Relaxed structures: Co2PdPtNi8

In Co2PdPtNi8, every Ni atom was replaced by Mn or Fe. Each began in the structure of Co2PdPtNi8, and the atoms and the lattice relaxed within its symmetry.

Co2PdPtFe8 (C2/m), spin-polarized, relaxed in r2SCAN:
{"group": "C2/m", "cell": {"a": 5.989, "b": 8.193, "c": 6.255, "beta": 103.87}, "sites": [["Co", "4e", 0.25, 0.25, 0], ["Fe", "4i", 0.164, 0.5, 0.6562], ["Fe", "4i", 0.1643, 0, 0.6571], ["Fe", "8j", 0.0829, 0.2499, 0.332], ["Pd", "2b", 0, 0.5, 0], ["Pt", "2a", 0, 0, 0]]}

Co2PdPtMn8 (C2/m), held on the lattice of Co2PdPtNi8, spin-polarized, relaxed in PBEsol (doubtful):
{"group": "C2/m", "cell": {"a": 7.112, "b": 7.129, "c": 5.601, "beta": 108.52}, "sites": [["Co", "4e", 0.25, 0.25, 0], ["Mn", "4i", 0.1655, 0.5, 0.6633], ["Mn", "4i", 0.1661, 0, 0.663], ["Mn", "8j", 0.0842, 0.2506, 0.3368], ["Pd", "2b", 0, 0.5, 0], ["Pt", "2a", 0, 0, 0]]}

Co2PdPtMn8 (C2/m), held on the lattice of Co2PdPtNi8, spin-polarized, relaxed in r2SCAN (doubtful):
{"group": "C2/m", "cell": {"a": 7.171, "b": 7.168, "c": 5.642, "beta": 108.53}, "sites": [["Co", "4e", 0.25, 0.25, 0], ["Mn", "4i", 0.1648, 0.5, 0.6616], ["Mn", "4i", 0.1664, 0, 0.6633], ["Mn", "8j", 0.084, 0.2503, 0.3364], ["Pd", "2b", 0, 0.5, 0], ["Pt", "2a", 0, 0, 0]]}

Co2PdPtMn8 (C2/m), held on the lattice of Co2PdPtNi8, spin-polarized, relaxed in HSE06 (doubtful):
{"group": "C2/m", "cell": {"a": 7.251, "b": 7.363, "c": 5.778, "beta": 109.11}, "sites": [["Co", "4e", 0.25, 0.25, 0], ["Mn", "4i", 0.1731, 0, 0.6782], ["Mn", "4i", 0.1733, 0.5, 0.6778], ["Mn", "8j", 0.0863, 0.2509, 0.3281], ["Pd", "2b", 0, 0.5, 0], ["Pt", "2a", 0, 0, 0]]}
